Computed properties of CuNCO (R-3)

CuNCO was derived from AgNCO (R-3) by replacing Ag by Cu.

Method
r2SCAN+D3(BJ): meta-GGA DFT (VASP), gave the structure
HSE06+D3(BJ): hybrid DFT (VASP), at the r2SCAN+D3(BJ) geometry
rev-vdW-DF2: plane-wave DFT (VASP), relaxed for itself

Computing times, on virtual CPUs of a shared Intel Xeon server
Method | k-points | One run
r2SCAN+D3(BJ) (VASP) | 4×4×4 | 4.3 min on 12 CPUs
rev-vdW-DF2 (VASP) | 4×4×4 | 3.3 min on 8 CPUs
HSE06+D3(BJ) (VASP) | 2×2×2 | 3.4 min on 16 CPUs
One run is the wall time to compute the 24-atom cell from scratch, at fixed geometry with those k-points, plus any analysis of its bands, orbitals and charges, which differs between methods.

The formation energy's elemental references include diamond-cubic C.

Structure
data_CuNCO
_symmetry_space_group_name_H-M 'R-3'
_symmetry_Int_Tables_number 148
_cell_length_a 13.67
_cell_length_b 13.67
_cell_length_c 5.482
_cell_angle_alpha 90
_cell_angle_beta 90
_cell_angle_gamma 120
loop_
_atom_site_label
_atom_site_fract_x
_atom_site_fract_y
_atom_site_fract_z
C1 0.0528 0.2039 0.2525
N1 0.0946 0.4814 0.1165
O1 0.275 0.3861 0.011
Cu1 0.1625 0.189 0.0509

Properties
Property | Method and value
Band gap (eV) | r2SCAN+D3(BJ) gives 2.79, HSE06+D3(BJ) gives 4.03, rev-vdW-DF2 gives 2.52
Formation energy (eV/atom) | r2SCAN+D3(BJ) gives 0.275, rev-vdW-DF2 gives 0.241
Volume per atom (Å³) | r2SCAN+D3(BJ) gives 12.32, rev-vdW-DF2 gives 12.83
Harmonic-mean electron mass (m_e) | rev-vdW-DF2 gives 2.095

In r2SCAN+D3(BJ) the gap is indirect; the valence edge is mainly Cu d and O p. The machine-learned potential MACE-MPA-0+D3(BJ) has no result, as it relaxes the parent to another structure.

Stability
In r2SCAN+D3(BJ) it is unstable against its elements.